Relaxed structures: MgNbOsGa

Films of MgNbOsGa with (110) faces were cut to different thicknesses. Each has the bulk's composition, and bare surfaces. The in-plane lattice was held at the bulk's, and all atoms relaxed.

The (110) surface of MgNbOsGa (F-43m), 6.6 Å film, relaxed in r2SCAN:
12
Lattice="6.2722 0 0 0 4.4351 0 0 0 17.4172" pbc="T T F"
Mg 2.875 2.218 5.742
Ga 1.507 0 6.451
Nb 4.738 0 6.602
Os 0.068 2.218 6.703
Mg 0.12 0 8.709
Os 3.289 0 8.709
Nb 1.732 2.218 8.709
Ga 4.708 2.218 8.709
Os 0.068 2.218 10.715
Nb 4.738 0 10.816
Ga 1.507 0 10.967
Mg 2.875 2.218 11.675

The (110) surface of MgNbOsGa (F-43m), 6.6 Å film, relaxed in PBEsol:
12
Lattice="6.2469 0 0 0 4.4172 0 0 0 17.4172" pbc="T T F"
Mg 2.886 2.209 5.773
Ga 1.494 0 6.455
Nb 4.721 0 6.606
Os 0.059 2.209 6.72
Mg 0.114 0 8.709
Os 3.277 0 8.709
Nb 1.731 2.209 8.709
Ga 4.67 2.209 8.709
Os 0.059 2.209 10.697
Nb 4.721 0 10.811
Ga 1.494 0 10.962
Mg 2.886 2.209 11.644

The (110) surface of MgNbOsGa (F-43m), 11.0 Å film, relaxed in r2SCAN:
20
Lattice="6.2722 0 0 0 4.4351 0 0 0 21.8344" pbc="T T F"
Mg 2.881 2.218 5.667
Ga 1.52 0 6.474
Nb 4.696 0 6.597
Os 6.262 2.218 6.652
Nb 1.673 2.218 8.597
Mg 0.066 0 8.741
Os 3.214 0 8.713
Ga 4.698 2.218 8.663
Ga 1.611 0 10.917
Nb 4.762 0 10.917
Os 0.051 2.218 10.917
Mg 3.143 2.218 10.917
Mg 0.066 0 13.093
Os 3.214 0 13.121
Nb 1.673 2.218 13.237
Ga 4.698 2.218 13.172
Nb 4.696 0 15.237
Os 6.262 2.218 15.182
Ga 1.52 0 15.36
Mg 2.881 2.218 16.167

The (110) surface of MgNbOsGa (F-43m), 11.0 Å film, relaxed in PBEsol:
20
Lattice="6.2469 0 0 0 4.4172 0 0 0 21.8344" pbc="T T F"
Mg 2.906 2.209 5.702
Ga 1.507 0 6.488
Nb 4.681 0 6.623
Os 6.231 2.209 6.671
Nb 1.667 2.209 8.604
Os 3.194 0 8.725
Ga 4.664 2.209 8.668
Mg 0.066 0 8.756
Ga 1.602 0 10.917
Nb 4.736 0 10.917
Os 0.048 2.209 10.917
Mg 3.125 2.209 10.917
Mg 0.066 0 13.078
Os 3.194 0 13.109
Nb 1.667 2.209 13.231
Ga 4.664 2.209 13.167
Nb 4.681 0 15.212
Os 6.231 2.209 15.163
Ga 1.507 0 15.346
Mg 2.906 2.209 16.133

The (110) surface of MgNbOsGa (F-43m), 15.5 Å film, relaxed in r2SCAN:
28
Lattice="6.2722 0 0 0 4.4351 0 0 0 26.2517" pbc="T T F"
Mg 2.86 2.218 5.68
Ga 1.481 0 6.467
Nb 4.7 0 6.571
Os 6.259 2.218 6.652
Nb 1.674 2.218 8.584
Ga 4.682 2.218 8.641
Mg 0.047 0 8.746
Os 3.21 0 8.704
Ga 1.599 0 10.919
Nb 4.738 0 10.922
Os 0.033 2.218 10.914
Mg 3.15 2.218 10.884
Mg 0.037 0 13.126
Os 3.168 0 13.126
Nb 1.601 2.218 13.126
Ga 4.732 2.218 13.126
Ga 1.599 0 15.333
Nb 4.738 0 15.329
Os 0.033 2.218 15.337
Mg 3.15 2.218 15.367
Mg 0.047 0 17.506
Os 3.21 0 17.548
Ga 4.682 2.218 17.61
Nb 1.674 2.218 17.667
Os 6.259 2.218 19.6
Nb 4.7 0 19.681
Ga 1.481 0 19.785
Mg 2.86 2.218 20.572

The (110) surface of MgNbOsGa (F-43m), 15.5 Å film, relaxed in PBEsol:
28
Lattice="6.2469 0 0 0 4.4172 0 0 0 26.2517" pbc="T T F"
Mg 2.884 2.209 5.725
Ga 1.472 0 6.494
Nb 4.688 0 6.603
Os 6.231 2.209 6.682
Nb 1.67 2.209 8.598
Os 3.192 0 8.723
Ga 4.65 2.209 8.656
Mg 0.049 0 8.769
Ga 1.59 0 10.93
Nb 4.715 0 10.932
Os 0.029 2.209 10.921
Mg 3.133 2.209 10.893
Mg 0.032 0 13.126
Os 3.151 0 13.126
Nb 1.59 2.209 13.126
Ga 4.708 2.209 13.126
Ga 1.59 0 15.322
Nb 4.715 0 15.32
Os 0.029 2.209 15.33
Mg 3.133 2.209 15.358
Mg 0.049 0 17.483
Os 3.192 0 17.528
Ga 4.65 2.209 17.596
Nb 1.67 2.209 17.654
Nb 4.688 0 19.648
Os 6.231 2.209 19.57
Ga 1.472 0 19.758
Mg 2.884 2.209 20.527

The (110) surface of MgNbOsGa (F-43m), 19.9 Å film, relaxed in r2SCAN:
36
Lattice="6.2722 0 0 0 4.4351 0 0 0 30.6689" pbc="T T F"
Mg 2.856 2.218 5.666
Ga 1.48 0 6.459
Nb 4.692 0 6.565
Os 6.254 2.218 6.641
Nb 1.666 2.218 8.574
Ga 4.676 2.218 8.629
Mg 0.042 0 8.737
Os 3.205 0 8.7
Ga 1.592 0 10.913
Nb 4.733 0 10.915
Os 0.028 2.218 10.907
Mg 3.144 2.218 10.87
Mg 0.025 0 13.126
Os 3.159 0 13.125
Nb 1.591 2.218 13.109
Ga 4.724 2.218 13.11
Ga 1.589 0 15.334
Nb 4.721 0 15.334
Os 0.02 2.218 15.334
Mg 3.154 2.218 15.334
Mg 0.025 0 17.543
Os 3.159 0 17.544
Nb 1.591 2.218 17.56
Ga 4.724 2.218 17.559
Ga 1.592 0 19.756
Nb 4.733 0 19.753
Os 0.028 2.218 19.762
Mg 3.144 2.218 19.799
Mg 0.042 0 21.932
Os 3.205 0 21.969
Ga 4.676 2.218 22.039
Nb 1.666 2.218 22.095
Os 6.254 2.218 24.028
Nb 4.692 0 24.103
Ga 1.48 0 24.21
Mg 2.856 2.218 25.003

The (110) surface of MgNbOsGa (F-43m), 19.9 Å film, relaxed in PBEsol:
36
Lattice="6.2469 0 0 0 4.4172 0 0 0 30.6689" pbc="T T F"
Mg 2.881 2.209 5.723
Ga 1.471 0 6.497
Nb 4.681 0 6.609
Os 6.226 2.209 6.681
Nb 1.662 2.209 8.598
Os 3.188 0 8.729
Ga 4.643 2.209 8.653
Mg 0.044 0 8.772
Ga 1.584 0 10.935
Nb 4.711 0 10.936
Os 0.026 2.209 10.923
Mg 3.13 2.209 10.888
Mg 0.022 0 13.137
Os 3.144 0 13.135
Nb 1.583 2.209 13.117
Ga 4.702 2.209 13.118
Ga 1.58 0 15.334
Nb 4.699 0 15.334
Os 0.018 2.209 15.334
Mg 3.138 2.209 15.334
Mg 0.022 0 17.532
Os 3.144 0 17.534
Nb 1.583 2.209 17.552
Ga 4.702 2.209 17.55
Ga 1.584 0 19.734
Nb 4.711 0 19.733
Os 0.026 2.209 19.746
Mg 3.13 2.209 19.781
Mg 0.044 0 21.897
Os 3.188 0 21.939
Ga 4.643 2.209 22.016
Nb 1.662 2.209 22.071
Os 6.226 2.209 23.987
Nb 4.681 0 24.06
Ga 1.471 0 24.172
Mg 2.881 2.209 24.946
